Cd4Co2P3Br3 (P321)

This crystal was derived from Co2PBr (P-6m2; itself made from CrTe by substitution) by replacing 66.7% of the Co by Cd in an ordered pattern.

r2SCAN: meta-GGA DFT (VASP), gave the structure
PBEsol: plane-wave DFT (VASP), relaxed for itself
PET-OMat-S: machine-learned potential, relaxed for itself

Computing times, on virtual CPUs of a shared Intel Xeon server
Method | k-points | One run
r2SCAN (VASP) | 7×7×6 | not given
r2SCAN (GPAW) | 7×7×6 | 6.4 min on 8 CPUs
PBEsol (VASP) | 7×7×6 | not given
LAK (VASP) | 7×7×6 | not given
PET-OMat-S | n/a | under 1 s on 1 CPU
One run is the wall time to compute the 12-atom cell from scratch, at fixed geometry with those k-points, plus any analysis of its bands, orbitals and charges, which differs between methods.

An atom moved by 1.2 Å as the cell relaxed, so its bonds may not be those that it was built with. A machine-learned potential finds that this structure, once disturbed, distorts and gains at least 95 meV per atom. The properties listed below are for a state with no moment on Co. The formation energy's elemental references include the Br2 molecule and orthorhombic P. The density of states is a broadened average over interpolated bands, and can be 20% or more from the value at the Fermi level itself. A review of the runs doubts the density of states, as the average over energy may be far from the value at the Fermi level itself, and can even change the other way.

Method | Formation energy (eV/atom) | Volume per atom (Å³) | Density of states within 0.4 eV of E_F (states/eV per atom)
r2SCAN | −0.260 | 23.18 | 0.48
PBEsol | −0.196 | 22.46 | 0.50
PET-OMat-S | −0.218 | 24.65 | n/a

It has no band gap in r2SCAN, and the states at the Fermi level are mainly Co d.

At 0 K, PET-OMat-S finds it unstable, with imaginary vibration at the zone centre (down to 71i cm⁻¹).

The crystal is trigonal (P321). Its primitive cell in POSCAR format:
Cd4Co2P3Br3
1.0
0 6.4816 0
-5.6132 -3.2408 0
0 0 7.6443
P Cd Co Br
3 4 2 3
Direct
0.9776 0.6667 0
0.3333 0.311 0
0.689 0.0224 0
0 0 0.7089
0.3333 0.6667 0.7951
0.3333 0.6667 0.2049
0.6667 0.3333 0.2911
0.6667 0.3333 0.9657
0 0 0.0343
0.3333 0.983 0.5
0.6496 0.6667 0.5
0.017 0.3504 0.5